TaMoV2C2 (Pm)

This crystal was built from WMoCr2C2 (Pm; itself made from W2C by substitution) by replacing W by Ta, then replacing Cr by V.

Our DFT code relaxed the cell in r2SCAN, with our DFT code's soft PAW datasets, plane waves to 500 eV, Gaussian smearing of 0.1 eV. A copy was also relaxed with the hybrid HSE06 (our DFT code), PBEsol (our DFT code) and the machine-learned potential PET-OMat-S.

Computing times, on virtual CPUs of a shared AMD EPYC server
Method | k-points | One run
r2SCAN (our DFT code) | 9×14×8 | 1.9 min on 1 CPU
r2SCAN (VASP) | 9×14×8 | not given
PBEsol (our DFT code) | 9×14×8 | 73 s on 1 CPU
OFR2 (VASP) | 9×14×8 | not given
r2SCAN+rVV10 (our DFT code) | 9×14×8 | 76 s on 1 CPU
HSE06 (our DFT code) | 9×13×8 | 78 s on 8 CPUs
PET-OMat-S | n/a | under 1 s on 1 CPU
One run is the wall time to compute the 6-atom cell from scratch, at fixed geometry with those k-points, plus any analysis of its bands, orbitals and charges, which differs between methods.

The formation energy's elemental references include diamond-cubic C. HSE06 tends to make a metal's bands too wide and its moments too large, so a GGA is often nearer to measurement. The density of states is a broadened average over interpolated bands, and can be 20% or more from the value at the Fermi level itself.

{"space_group": "Pm (No. 6)", "abc_angstrom": [4.666, 2.963, 5.199], "angles": [90, 92.82, 90], "sites": [["C", "1a", 0.9946, 0, 0.0039], ["C", "1b", 0.5038, 0.5, 0.4958], ["V", "1a", 0.7538, 0, 0.6507], ["V", "1a", 0.2436, 0, 0.3482], ["Mo", "1b", 0.7441, 0.5, 0.16], ["Ta", "1b", 0.2602, 0.5, 0.8414]]}

Property | Method and value
Formation energy (eV/atom) | r2SCAN gives −0.516, HSE06 gives −0.539, PBEsol gives −0.485, PET-OMat-S gives −0.449
Volume per atom (Å³) | r2SCAN gives 11.97, HSE06 gives 11.76, PBEsol gives 11.77, PET-OMat-S gives 12.12
Bulk modulus (GPa) | PET-OMat-S gives 249
Density of states within 0.4 eV of E_F (states/eV per atom) | r2SCAN gives 0.50, HSE06 gives 0.37, PBEsol gives 0.55

It has no band gap in r2SCAN, and the states at the Fermi level are mainly V d and Mo d. It has none in HSE06 either.

At 0 K, PET-OMat-S finds no imaginary vibration in a supercell of 48 atoms.